Crystal record: AuGaTe2 (I4/mcm)

This crystal was built from InGaTe2 (I4/mcm; itself made from InTe by substitution) by replacing In by Au.

PBEsol: plane-wave DFT (GPAW), gave the structure
PET-MAD-S 1.6: machine-learned potential, relaxed for itself

Computing times, on virtual CPUs of a shared server
Method | k-points | One run
PBEsol (GPAW) | 7×7×7 | 2.2 min on 2 CPUs
PET-MAD-S 1.6 | n/a | under 1 s on 1 CPU
One run is the wall time to compute the 8-atom cell from scratch, at fixed geometry with those k-points, plus any analysis of its bands, orbitals and charges, which differs between methods.

The cell's proportions changed by 32% as it relaxed. A machine-learned potential finds that this structure, once disturbed, distorts and gains at least 127 meV per atom. The density of states is a broadened average over interpolated bands, and can be 20% or more from the value at the Fermi level itself.

Property | Method and value
Formation energy (eV/atom) | PBEsol gives 0.031, PET-MAD-S 1.6 gives 0.100
Volume per atom (Å³) | PBEsol gives 25.20, PET-MAD-S 1.6 gives 26.82
Density of states within 0.4 eV of E_F (states/eV per atom) | PBEsol gives 0.29

It has no band gap in PBEsol.

At 0 K, PET-MAD-S 1.6 finds it unstable, with imaginary vibration at the zone centre (down to 49i cm⁻¹). In PBEsol it is unstable against its elements.

{"space_group": "I4/mcm (No. 140)", "abc_angstrom": [8.497, 8.497, 5.584], "angles": [90, 90, 90], "sites": [["Ga", "4a", 0, 0, 0.25], ["Au", "4b", 0, 0.5, 0.25], ["Te", "8h", 0.204, 0.296, 0]]}